Relaxed structures: K

In pure K, one K atom in 32 was replaced by Rb, Ba or La. All runs used one cell of 32 atoms, in which the atoms and the lattice relaxed.

K (Im-3m), relaxed in LAK (VASP):
{"group": "Im-3m", "cell": {"a": 5.28}, "sites": [["K", "2a", 0, 0, 0]]}

K (Im-3m), relaxed in WC (SIESTA):
{"group": "Im-3m", "cell": {"a": 5.026}, "sites": [["K", "2a", 0, 0, 0]]}

Rb substituting for K in K (Im-3m), 1 in 32, relaxed in PBE (VASP):
{"group": "Fm-3m", "cell": {"a": 21.154}, "sites": [["K", "4b", 0, 0, 0.5], ["K", "8c", 0.25, 0.25, 0.25], ["K", "24d", 0, 0.25, 0.25], ["K", "24e", 0, 0, 0.2503], ["K", "32f", 0.1249, 0.1249, 0.3751], ["K", "32f", 0.1265, 0.1265, 0.1265], ["Rb", "4a", 0, 0, 0]]}

Rb substituting for K in K (Im-3m), 1 in 32, relaxed in WC (SIESTA):
{"group": "Fm-3m", "cell": {"a": 20.129}, "sites": [["K", "4b", 0, 0, 0.5], ["K", "8c", 0.25, 0.25, 0.25], ["K", "24d", 0, 0.25, 0.25], ["K", "24e", 0, 0, 0.2505], ["K", "32f", 0.125, 0.125, 0.375], ["K", "32f", 0.1259, 0.1259, 0.1259], ["Rb", "4a", 0, 0, 0]]}

Ba substituting for K in K (Im-3m), 1 in 32, relaxed in PBE (VASP):
{"group": "Fm-3m", "cell": {"a": 21.092}, "sites": [["Ba", "4a", 0, 0, 0], ["K", "4b", 0, 0, 0.5], ["K", "8c", 0.25, 0.25, 0.25], ["K", "24d", 0, 0.25, 0.25], ["K", "24e", 0, 0, 0.2442], ["K", "32f", 0.1242, 0.1242, 0.3758], ["K", "32f", 0.1263, 0.1263, 0.1263]]}

Ba substituting for K in K (Im-3m), 1 in 32, relaxed in WC (SIESTA):
{"group": "Fm-3m", "cell": {"a": 20.064}, "sites": [["Ba", "4a", 0, 0, 0], ["K", "4b", 0, 0, 0.5], ["K", "8c", 0.25, 0.25, 0.25], ["K", "24d", 0, 0.25, 0.25], ["K", "24e", 0, 0, 0.2459], ["K", "32f", 0.1246, 0.1246, 0.3754], ["K", "32f", 0.1249, 0.1249, 0.1249]]}

La substituting for K in K (Im-3m), 1 in 32, relaxed in PBE (VASP):
{"group": "Fm-3m", "cell": {"a": 20.939}, "sites": [["K", "4b", 0, 0, 0.5], ["K", "8c", 0.25, 0.25, 0.25], ["K", "24d", 0, 0.25, 0.25], ["K", "24e", 0, 0, 0.2399], ["K", "32f", 0.1219, 0.1219, 0.1219], ["K", "32f", 0.1237, 0.1237, 0.3763], ["La", "4a", 0, 0, 0]]}
